Relaxed structures: HfSnO4

In HfSnO4, every Sn atom was replaced by Si or Pb. Each began in the structure of HfSnO4, and the atoms and the lattice relaxed within its symmetry.

HfSnO4 (P-421m), relaxed in r2SCAN (our DFT code):
{"group": "P-42_1m", "cell": {"a": 4.799, "c": 6.438}, "sites": [["Hf", "2c", 0, 0.5, 0.1248], ["O", "4e", 0.1938, 0.6938, 0.8726], ["O", "4e", 0.1966, 0.6966, 0.3754], ["Sn", "2c", 0, 0.5, 0.6231]]}

HfSnO4 (P-421m), relaxed in BLYP (VASP):
{"group": "P-42_1m", "cell": {"a": 4.894, "c": 6.54}, "sites": [["Hf", "2c", 0, 0.5, 0.1239], ["O", "4e", 0.1947, 0.6947, 0.8758], ["O", "4e", 0.195, 0.695, 0.3728], ["Sn", "2c", 0, 0.5, 0.6243]]}

HfSnO4 (P-421m), relaxed in r2SCAN+SOC (our DFT code):
{"group": "P-42_1m", "cell": {"a": 4.798, "c": 6.436}, "sites": [["Hf", "2c", 0, 0.5, 0.1248], ["O", "4e", 0.1938, 0.6938, 0.8727], ["O", "4e", 0.1966, 0.6966, 0.3754], ["Sn", "2c", 0, 0.5, 0.6231]]}

HfSiO4 (P-421m), relaxed in r2SCAN (our DFT code):
{"group": "P-42_1m", "cell": {"a": 4.495, "c": 5.972}, "sites": [["Hf", "2c", 0, 0.5, 0.1347], ["O", "4e", 0.1811, 0.6811, 0.8384], ["O", "4e", 0.2039, 0.7039, 0.4], ["Si", "2c", 0, 0.5, 0.612]]}

HfSiO4 (P-421m), relaxed in PBEsol (our DFT code):
{"group": "P-42_1m", "cell": {"a": 4.496, "c": 5.972}, "sites": [["Hf", "2c", 0, 0.5, 0.1338], ["O", "4e", 0.1814, 0.6814, 0.8387], ["O", "4e", 0.204, 0.704, 0.399], ["Si", "2c", 0, 0.5, 0.6117]]}

HfSiO4 (P-421m), relaxed in BLYP (VASP):
{"group": "P-42_1m", "cell": {"a": 4.58, "c": 6.041}, "sites": [["Hf", "2c", 0, 0.5, 0.1358], ["O", "4e", 0.1811, 0.6811, 0.8405], ["O", "4e", 0.202, 0.702, 0.399], ["Si", "2c", 0, 0.5, 0.6142]]}

HfSiO4 (P-421m), relaxed in r2SCAN+SOC (our DFT code):
{"group": "P-42_1m", "cell": {"a": 4.494, "c": 5.971}, "sites": [["Hf", "2c", 0, 0.5, 0.1346], ["O", "4e", 0.1811, 0.6811, 0.8385], ["O", "4e", 0.2039, 0.7038, 0.4], ["Si", "2c", 0, 0.5, 0.612]]}

HfPbO4 (P-421m), relaxed in r2SCAN (our DFT code):
{"group": "P-42_1m", "cell": {"a": 4.893, "c": 6.671}, "sites": [["Hf", "2c", 0, 0.5, 0.1196], ["O", "4e", 0.1913, 0.6913, 0.3655], ["O", "4e", 0.1985, 0.6985, 0.8855], ["Pb", "2c", 0, 0.5, 0.628]]}

HfPbO4 (P-421m), relaxed in PBEsol (our DFT code):
{"group": "P-42_1m", "cell": {"a": 4.892, "c": 6.671}, "sites": [["Hf", "2c", 0, 0.5, 0.1191], ["O", "4e", 0.1906, 0.6906, 0.3645], ["O", "4e", 0.1988, 0.6988, 0.8865], ["Pb", "2c", 0, 0.5, 0.6283]]}

HfPbO4 (P-421m), relaxed in BLYP (VASP):
{"group": "P-42_1m", "cell": {"a": 5.013, "c": 6.794}, "sites": [["Hf", "2c", 0, 0.5, 0.1179], ["O", "4e", 0.1882, 0.6882, 0.3617], ["O", "4e", 0.2004, 0.7004, 0.8904], ["Pb", "2c", 0, 0.5, 0.6296]]}

HfPbO4 (P-421m), relaxed in r2SCAN+SOC (our DFT code):
{"group": "P-42_1m", "cell": {"a": 4.89, "c": 6.666}, "sites": [["Hf", "2c", 0, 0.5, 0.1196], ["O", "4e", 0.1914, 0.6914, 0.3654], ["O", "4e", 0.1985, 0.6985, 0.8855], ["Pb", "2c", 0, 0.5, 0.628]]}

HfPbO4 (P-421m), held on the lattice of HfSnO4, relaxed in r2SCAN (our DFT code):
{"group": "P-42_1m", "cell": {"a": 4.799, "c": 6.438}, "sites": [["Hf", "2c", 0, 0.5, 0.1206], ["O", "4e", 0.1939, 0.6939, 0.3667], ["O", "4e", 0.2, 0.7, 0.8836], ["Pb", "2c", 0, 0.5, 0.6274]]}

HfPbO4 (P-421m), held on the lattice of HfSnO4, relaxed in PBEsol (our DFT code):
{"group": "P-42_1m", "cell": {"a": 4.8, "c": 6.441}, "sites": [["Hf", "2c", 0, 0.5, 0.12], ["O", "4e", 0.1934, 0.6934, 0.3657], ["O", "4e", 0.2003, 0.7003, 0.8843], ["Pb", "2c", 0, 0.5, 0.6276]]}

HfPbO4 (P-421m), held on the lattice of HfSnO4, relaxed in BLYP (VASP):
{"group": "P-42_1m", "cell": {"a": 4.894, "c": 6.54}, "sites": [["Hf", "2c", 0, 0.5, 0.1192], ["O", "4e", 0.1912, 0.6912, 0.3634], ["O", "4e", 0.2019, 0.7019, 0.8878], ["Pb", "2c", 0, 0.5, 0.6291]]}

HfPbO4 (P-421m), held on the lattice of HfSnO4, relaxed in r2SCAN+SOC (our DFT code):
{"group": "P-42_1m", "cell": {"a": 4.798, "c": 6.436}, "sites": [["Hf", "2c", 0, 0.5, 0.1206], ["O", "4e", 0.1939, 0.6939, 0.3666], ["O", "4e", 0.2, 0.7, 0.8836], ["Pb", "2c", 0, 0.5, 0.6274]]}
